Relaxed structures: Ta2C

The amount of Ir in Ta2C was varied, by putting it in place of one Ta atom in cells of 27, 18 and 9 atoms. In each cell the atoms and the lattice relaxed.

Ta2C (P-3m1), relaxed in rev-vdW-DF2 (Quantum ESPRESSO):
{"group": "P-3m1", "cell": {"a": 3.108, "c": 4.939}, "sites": [["C", "1a", 0, 0, 0], ["Ta", "2d", "1/3", "2/3", 0.7459]]}

Ta2C (P-3m1), relaxed in N12 (VASP):
{"group": "P-3m1", "cell": {"a": 3.081, "c": 4.919}, "sites": [["C", "1a", 0, 0, 0], ["Ta", "2d", "1/3", "2/3", 0.75]]}

Ir substituting for Ta in Ta2C (P-3m1), 5.56% Ir, relaxed in r2SCAN (our DFT code):
{"group": "R3m", "cell": {"a": 9.314, "c": 14.729}, "sites": [["C", "9b", 0.107, 0.5535, 0.8894], ["C", "9b", 0.1093, 0.5546, 0.5551], ["C", "9b", 0.1107, 0.5554, 0.2223], ["Ir", "3a", 0, 0, 0.1378], ["Ta", "3a", 0, 0, 0.4702], ["Ta", "3a", 0, 0, 0.8058], ["Ta", "9b", 0.2199, 0.11, 0.9735], ["Ta", "9b", 0.2205, 0.1102, 0.305], ["Ta", "9b", 0.2217, 0.1108, 0.6415], ["Ta", "18c", 0.001, 0.3313, 0.1376]]}

Ir substituting for Ta in Ta2C (P-3m1), 5.56% Ir, relaxed in PBEsol (our DFT code):
{"group": "R3m", "cell": {"a": 9.271, "c": 14.652}, "sites": [["C", "9b", 0.1075, 0.5537, 0.5557], ["C", "9b", 0.1095, 0.5548, 0.222], ["C", "9b", 0.1106, 0.5553, 0.8888], ["Ir", "3a", 0, 0, 0.8057], ["Ta", "3a", 0, 0, 0.137], ["Ta", "3a", 0, 0, 0.4726], ["Ta", "9b", 0.22, 0.11, 0.6402], ["Ta", "9b", 0.2204, 0.1102, 0.9715], ["Ta", "9b", 0.2218, 0.1109, 0.3078], ["Ta", "18c", 0.0009, 0.3314, 0.8044]]}

Ir substituting for Ta in Ta2C (P-3m1), 5.56% Ir, relaxed in N12 (VASP):
{"group": "R3m", "cell": {"a": 9.23, "c": 14.645}, "sites": [["C", "9b", 0.1078, 0.5539, 0.5556], ["C", "9b", 0.1098, 0.5549, 0.2221], ["C", "9b", 0.1105, 0.5552, 0.8888], ["Ir", "3a", 0, 0, 0.8065], ["Ta", "3a", 0, 0, 0.1379], ["Ta", "3a", 0, 0, 0.4737], ["Ta", "9b", 0.2205, 0.1102, 0.6393], ["Ta", "9b", 0.2205, 0.1102, 0.9705], ["Ta", "9b", 0.2217, 0.1109, 0.3067], ["Ta", "18c", 0.0008, 0.3316, 0.8054]]}

Ir substituting for Ta in Ta2C (P-3m1), 5.56% Ir, relaxed in HSE06 (our DFT code):
{"group": "R3m", "cell": {"a": 9.293, "c": 14.718}, "sites": [["C", "9b", 0.1073, 0.5536, 0.8892], ["C", "9b", 0.1096, 0.5548, 0.5551], ["C", "9b", 0.1108, 0.5554, 0.2223], ["Ir", "3a", 0, 0, 0.1394], ["Ta", "3a", 0, 0, 0.4703], ["Ta", "3a", 0, 0, 0.8063], ["Ta", "9b", 0.2202, 0.1101, 0.9731], ["Ta", "9b", 0.2206, 0.1103, 0.3046], ["Ta", "9b", 0.2217, 0.1109, 0.6411], ["Ta", "18c", 0.0009, 0.3312, 0.1379]]}

Ir substituting for Ta in Ta2C (P-3m1), 8.33% Ir, relaxed in r2SCAN (our DFT code):
{"group": "P31m", "cell": {"a": 5.386, "c": 9.746}, "sites": [["C", "3c", 0, 0.3334, 0.498], ["C", "3c", 0, 0.343, 0.0025], ["Ir", "1a", 0, 0, 0.1321], ["Ta", "1a", 0, 0, 0.6272], ["Ta", "2b", "1/3", "2/3", 0.1261], ["Ta", "2b", "1/3", "2/3", 0.6255], ["Ta", "3c", 0, 0.6702, 0.3702], ["Ta", "3c", 0, 0.6726, 0.8752]]}

Ir substituting for Ta in Ta2C (P-3m1), 8.33% Ir, relaxed in PBEsol (our DFT code):
{"group": "P31m", "cell": {"a": 5.361, "c": 9.694}, "sites": [["C", "3c", 0, 0.3334, 0.4981], ["C", "3c", 0, 0.3416, 0.0029], ["Ir", "1a", 0, 0, 0.1294], ["Ta", "1a", 0, 0, 0.627], ["Ta", "2b", "1/3", "2/3", 0.1262], ["Ta", "2b", "1/3", "2/3", 0.6251], ["Ta", "3c", 0, 0.6701, 0.3703], ["Ta", "3c", 0, 0.6724, 0.8757]]}

Ir substituting for Ta in Ta2C (P-3m1), 8.33% Ir, relaxed in N12 (VASP):
{"group": "P31m", "cell": {"a": 5.337, "c": 9.687}, "sites": [["C", "3c", 0, 0.3336, 0.4981], ["C", "3c", 0, 0.3406, 0.0029], ["Ir", "1a", 0, 0, 0.1285], ["Ta", "1a", 0, 0, 0.6252], ["Ta", "2b", "1/3", "2/3", 0.1244], ["Ta", "2b", "1/3", "2/3", 0.6236], ["Ta", "3c", 0, 0.6695, 0.3717], ["Ta", "3c", 0, 0.6725, 0.8772]]}

Ir substituting for Ta in Ta2C (P-3m1), 8.33% Ir, relaxed in HSE06 (our DFT code):
{"group": "P31m", "cell": {"a": 5.375, "c": 9.732}, "sites": [["C", "3c", 0, 0.3332, 0.498], ["C", "3c", 0, 0.3422, 0.003], ["Ir", "1a", 0, 0, 0.1297], ["Ta", "1a", 0, 0, 0.6271], ["Ta", "2b", "1/3", "2/3", 0.1255], ["Ta", "2b", "1/3", "2/3", 0.6248], ["Ta", "3c", 0, 0.6701, 0.3707], ["Ta", "3c", 0, 0.6724, 0.8759]]}

Ir substituting for Ta in Ta2C (P-3m1), 16.7% Ir, relaxed in r2SCAN (our DFT code):
{"group": "P31m", "cell": {"a": 5.375, "c": 4.832}, "sites": [["C", "3c", 0, 0.3433, 0.9999], ["Ir", "1a", 0, 0, 0.7373], ["Ta", "2b", "1/3", "2/3", 0.7498], ["Ta", "3c", 0, 0.6784, 0.2545]]}

Ir substituting for Ta in Ta2C (P-3m1), 16.7% Ir, relaxed in PBEsol (our DFT code):
{"group": "P31m", "cell": {"a": 5.349, "c": 4.803}, "sites": [["C", "3c", 0, 0.342, 0.9989], ["Ir", "1a", 0, 0, 0.7419], ["Ta", "2b", "1/3", "2/3", 0.7496], ["Ta", "3c", 0, 0.6778, 0.2541]]}

Ir substituting for Ta in Ta2C (P-3m1), 16.7% Ir, relaxed in rev-vdW-DF2 (Quantum ESPRESSO):
{"group": "P31m", "cell": {"a": 5.374, "c": 4.827}, "sites": [["C", "3c", 0, 0.3425, 0.9998], ["Ir", "1a", 0, 0, 0.736], ["Ta", "2b", "1/3", "2/3", 0.7494], ["Ta", "3c", 0, 0.6781, 0.2553]]}

Ir substituting for Ta in Ta2C (P-3m1), 16.7% Ir, relaxed in N12 (VASP):
{"group": "P31m", "cell": {"a": 5.325, "c": 4.802}, "sites": [["C", "3c", 0, 0.3409, 0.0012], ["Ir", "1a", 0, 0, 0.2565], ["Ta", "2b", "1/3", "2/3", 0.2466], ["Ta", "3c", 0, 0.6774, 0.7488]]}

Ir substituting for Ta in Ta2C (P-3m1), 16.7% Ir, relaxed in HSEsol (our DFT code):
{"group": "P31m", "cell": {"a": 5.334, "c": 4.796}, "sites": [["C", "3c", 0, 0.3426, 0.9986], ["Ir", "1a", 0, 0, 0.7445], ["Ta", "2b", "1/3", "2/3", 0.7504], ["Ta", "3c", 0, 0.6782, 0.2529]]}

Ir substituting for Ta in Ta2C (P-3m1), 16.7% Ir, relaxed in HSE06 (our DFT code):
{"group": "P31m", "cell": {"a": 5.364, "c": 4.825}, "sites": [["C", "3c", 0, 0.3429, 0.9989], ["Ir", "1a", 0, 0, 0.7431], ["Ta", "2b", "1/3", "2/3", 0.7512], ["Ta", "3c", 0, 0.6785, 0.2526]]}
